Relaxed structures: RuGa3

One point defect at a time was put into RuGa3: Ga vacancy (3-fold site); Ga vacancy (2-fold site); Ru vacancy. The perfect cell has 32 atoms. Its lattice was held, and the atoms relaxed.

A neutral Ga vacancy (3-fold site) in RuGa3 (P42/mnm), 32-atom cell, relaxed in LDA (GPAW):
31
Lattice="-6.3915 6.3915 0 -6.3915 -6.3915 0 6.3915 0 6.6157" pbc="T T T"
Ga -3.189 -0.004 0.019
Ru -4.23 2.162 0.005
Ga -6.396 3.202 0.019
Ru -8.602 -2.21 0.06
Ga -4.203 -2.211 1.547
Ga -8.602 2.188 1.547
Ga -2.182 2.193 1.55
Ga -4.199 4.209 1.55
Ga -5.384 -5.384 1.661
Ga -7.374 -0.983 1.746
Ga -1.068 -1.068 1.824
Ga -5.402 0.99 1.766
Ga -0.055 -3.134 3.345
Ru -5.362 -1.017 3.319
Ru 0.985 -0.949 3.267
Ga -3.134 -0.055 3.345
Ru -7.409 1.029 3.319
Ru -0.949 0.985 3.267
Ga 3.191 0.008 3.368
Ga 0.008 3.191 3.368
Ga -5.39 1.002 4.843
Ga 0.924 0.924 4.924
Ga -0.977 5.414 4.883
Ga 2.204 -2.176 5.007
Ga -2.176 2.204 5.007
Ga -2.208 -4.18 5.085
Ga -4.18 -2.208 5.085
Ga 0.002 -3.121 6.544
Ga -3.121 0.002 6.544
Ru -4.202 2.189 6.58
Ru -2.198 4.193 6.592

A neutral Ga vacancy (2-fold site) in RuGa3 (P42/mnm), 32-atom cell, relaxed in LDA (GPAW):
{"group": "C2/m", "cell": {"a": 12.783, "b": 13.231, "c": 9.039, "beta": 135.0}, "sites": [["Ga", "2a", 0, 0, 0], ["Ga", "2c", 0, 0, 0.5], ["Ga", "2d", 0, 0.5, 0.5], ["Ga", "4g", 0, 0.2588, 0], ["Ga", "4h", 0, 0.2495, 0.5], ["Ga", "8j", 0.0907, 0.1344, 0.8428], ["Ga", "8j", 0.0961, 0.3715, 0.8475], ["Ga", "8j", 0.2434, 0.3831, 0.3392], ["Ga", "8j", 0.2479, 0.1207, 0.344], ["Ru", "4i", 0.0915, 0.5, 0.3491], ["Ru", "4i", 0.0929, 0, 0.3435], ["Ru", "8j", 0.2495, 0.2516, 0.1566]]}

A neutral Ru vacancy in RuGa3 (P42/mnm), 32-atom cell, relaxed in LDA (GPAW):
{"group": "Imm2", "cell": {"a": 9.039, "b": 13.231, "c": 9.039}, "sites": [["Ga", "4c", 0.2378, 0.5, 0.7499], ["Ga", "4c", 0.2497, 0.5, 0.2471], ["Ga", "4d", 0, 0.1314, 0.3442], ["Ga", "4d", 0, 0.1336, 0.6569], ["Ga", "4d", 0, 0.3713, 0.3477], ["Ga", "4d", 0, 0.3736, 0.6664], ["Ga", "8e", 0.1512, 0.3831, 0.9925], ["Ga", "8e", 0.1547, 0.1175, 0.0015], ["Ga", "8e", 0.246, 0.2506, 0.7521], ["Ru", "2a", 0, 0, 0.1588], ["Ru", "2a", 0, 0, 0.8402], ["Ru", "2b", 0, 0.5, 0.1491], ["Ru", "8e", 0.1577, 0.2502, 0.5002]]}
